Relaxed structures: SnGe9

In SnGe9, a fraction x of the Ge atoms was replaced by Si. Every composition used one cell of 10 atoms with 9 of these sites, and the atoms and the lattice relaxed.

SnGe9 (Imm2), relaxed in HSE06:
{"group": "Imm2", "cell": {"a": 4.082, "b": 20.421, "c": 5.774}, "sites": [["Ge", "2a", 0, 0, 0.9719], ["Ge", "4d", 0, 0.103, 0.7494], ["Ge", "4d", 0, 0.1998, 0.0065], ["Ge", "4d", 0, 0.2972, 0.7516], ["Ge", "4d", 0, 0.3937, 0.007], ["Sn", "2b", 0, 0.5, 0.7489]]}

SnGe9 (Imm2), relaxed in HSE12:
{"group": "Imm2", "cell": {"a": 4.071, "b": 20.367, "c": 5.759}, "sites": [["Ge", "2a", 0, 0, 0.0281], ["Ge", "4d", 0, 0.103, 0.2505], ["Ge", "4d", 0, 0.1998, 0.9935], ["Ge", "4d", 0, 0.2972, 0.2483], ["Ge", "4d", 0, 0.3937, 0.993], ["Sn", "2b", 0, 0.5, 0.251]]}

SnSi3Ge6 (Cm), relaxed in r2SCAN:
{"group": "Cm", "cell": {"a": 20.888, "b": 4.022, "c": 5.692, "beta": 105.72}, "sites": [["Ge", "2a", 0.1021, 0, 0.8452], ["Ge", "2a", 0.2002, 0, 0.2048], ["Ge", "2a", 0.202, 0.5, 0.4578], ["Ge", "2a", 0.3002, 0.5, 0.816], ["Ge", "2a", 0.393, 0, 0.3984], ["Ge", "2a", 0.3979, 0.5, 0.6511], ["Si", "2a", 0.0007, 0, 0.9686], ["Si", "2a", 0.1058, 0.5, 0.6112], ["Si", "2a", 0.2972, 0, 0.0529], ["Sn", "2a", 0.0009, 0.5, 0.2441]]}

SnSi3Ge6 (Cm), relaxed in PBEsol:
{"group": "Cm", "cell": {"a": 20.863, "b": 4.019, "c": 5.684, "beta": 105.72}, "sites": [["Ge", "2a", 0.1021, 0, 0.8448], ["Ge", "2a", 0.2001, 0, 0.2047], ["Ge", "2a", 0.2021, 0.5, 0.4578], ["Ge", "2a", 0.3002, 0.5, 0.8165], ["Ge", "2a", 0.393, 0, 0.3983], ["Ge", "2a", 0.398, 0.5, 0.6513], ["Si", "2a", 0.0007, 0, 0.9687], ["Si", "2a", 0.1058, 0.5, 0.611], ["Si", "2a", 0.2971, 0, 0.0527], ["Sn", "2a", 0.0009, 0.5, 0.2442]]}

SnSi3Ge6 (Cm), relaxed in HSE12:
{"group": "Cm", "cell": {"a": 20.861, "b": 4.017, "c": 5.684, "beta": 105.73}, "sites": [["Ge", "2a", 0.102, 0, 0.845], ["Ge", "2a", 0.2002, 0, 0.2046], ["Ge", "2a", 0.2019, 0.5, 0.4577], ["Ge", "2a", 0.3002, 0.5, 0.8159], ["Ge", "2a", 0.3932, 0, 0.3985], ["Ge", "2a", 0.398, 0.5, 0.6512], ["Si", "2a", 0.0007, 0, 0.9695], ["Si", "2a", 0.1056, 0.5, 0.6106], ["Si", "2a", 0.2973, 0, 0.053], ["Sn", "2a", 0.0009, 0.5, 0.244]]}

SnSi5Ge4 (Imm2), relaxed in r2SCAN:
{"group": "Imm2", "cell": {"a": 3.984, "b": 19.946, "c": 5.64}, "sites": [["Ge", "4d", 0, 0.1033, 0.2503], ["Ge", "4d", 0, 0.297, 0.2486], ["Si", "2a", 0, 0, 0.0304], ["Si", "4d", 0, 0.2, 0.9933], ["Si", "4d", 0, 0.3931, 0.9923], ["Sn", "2b", 0, 0.5, 0.2505]]}

SnSi5Ge4 (Imm2), relaxed in PBEsol:
{"group": "Imm2", "cell": {"a": 3.979, "b": 19.915, "c": 5.631}, "sites": [["Ge", "4d", 0, 0.1033, 0.2504], ["Ge", "4d", 0, 0.2969, 0.2489], ["Si", "2a", 0, 0, 0.0304], ["Si", "4d", 0, 0.1999, 0.9932], ["Si", "4d", 0, 0.393, 0.9924], ["Sn", "2b", 0, 0.5, 0.25]]}

SnSi5Ge4 (Imm2), relaxed in HSE06:
{"group": "Imm2", "cell": {"a": 3.986, "b": 19.953, "c": 5.643}, "sites": [["Ge", "4d", 0, 0.1032, 0.2504], ["Ge", "4d", 0, 0.2971, 0.2486], ["Si", "2a", 0, 0, 0.0296], ["Si", "4d", 0, 0.2, 0.9935], ["Si", "4d", 0, 0.3933, 0.9925], ["Sn", "2b", 0, 0.5, 0.2504]]}

SnSi5Ge4 (Imm2), relaxed in HSE12:
{"group": "Imm2", "cell": {"a": 3.979, "b": 19.916, "c": 5.633}, "sites": [["Ge", "4d", 0, 0.1032, 0.2504], ["Ge", "4d", 0, 0.2971, 0.2486], ["Si", "2a", 0, 0, 0.0295], ["Si", "4d", 0, 0.2, 0.9935], ["Si", "4d", 0, 0.3933, 0.9925], ["Sn", "2b", 0, 0.5, 0.2504]]}

SnSi7Ge2 (Cm), relaxed in PBEsol:
{"group": "Cm", "cell": {"a": 20.516, "b": 3.945, "c": 5.586, "beta": 105.8}, "sites": [["Ge", "2a", 0.1041, 0, 0.3571], ["Ge", "2a", 0.3003, 0.5, 0.7891], ["Si", "2a", 0.1079, 0.5, 0.6066], ["Si", "2a", 0.2009, 0, 0.1901], ["Si", "2a", 0.2029, 0.5, 0.9534], ["Si", "2a", 0.2969, 0, 0.5371], ["Si", "2a", 0.3919, 0, 0.3794], ["Si", "2a", 0.397, 0.5, 0.1496], ["Si", "2a", 0.499, 0.5, 0.0363], ["Sn", "2a", 0.499, 0, 0.7513]]}

SnSi7Ge2 (Cm), relaxed in HSE06:
{"group": "Cm", "cell": {"a": 20.552, "b": 3.951, "c": 5.596, "beta": 105.8}, "sites": [["Ge", "2a", 0.1998, 0, 0.2107], ["Ge", "2a", 0.3959, 0.5, 0.643], ["Si", "2a", 0.001, 0, 0.9645], ["Si", "2a", 0.1029, 0, 0.8503], ["Si", "2a", 0.1078, 0.5, 0.6201], ["Si", "2a", 0.2029, 0.5, 0.4632], ["Si", "2a", 0.2973, 0, 0.047], ["Si", "2a", 0.299, 0.5, 0.8096], ["Si", "2a", 0.3923, 0, 0.3934], ["Sn", "2a", 0.001, 0.5, 0.2482]]}

SnSi7Ge2 (Cm), relaxed in HSE12:
{"group": "Cm", "cell": {"a": 20.519, "b": 3.945, "c": 5.587, "beta": 105.8}, "sites": [["Ge", "2a", 0.104, 0, 0.357], ["Ge", "2a", 0.3002, 0.5, 0.7894], ["Si", "2a", 0.1077, 0.5, 0.6064], ["Si", "2a", 0.2009, 0, 0.1905], ["Si", "2a", 0.2027, 0.5, 0.9529], ["Si", "2a", 0.2971, 0, 0.537], ["Si", "2a", 0.3922, 0, 0.3801], ["Si", "2a", 0.3971, 0.5, 0.1497], ["Si", "2a", 0.499, 0.5, 0.0353], ["Sn", "2a", 0.499, 0, 0.7518]]}

SnSi9 (Imm2), relaxed in HSE06:
{"group": "Imm2", "cell": {"a": 3.917, "b": 19.611, "c": 5.549}, "sites": [["Si", "2a", 0, 0, 0.9612], ["Si", "4d", 0, 0.1039, 0.7495], ["Si", "4d", 0, 0.1998, 0.0082], ["Si", "4d", 0, 0.2963, 0.7517], ["Si", "4d", 0, 0.3913, 0.0102], ["Sn", "2b", 0, 0.5, 0.7498]]}

SnSi9 (Imm2), relaxed in HSE12:
{"group": "Imm2", "cell": {"a": 3.912, "b": 19.584, "c": 5.542}, "sites": [["Si", "2a", 0, 0, 0.0385], ["Si", "4d", 0, 0.1039, 0.2505], ["Si", "4d", 0, 0.1998, 0.9919], ["Si", "4d", 0, 0.2963, 0.2483], ["Si", "4d", 0, 0.3913, 0.9899], ["Sn", "2b", 0, 0.5, 0.2502]]}
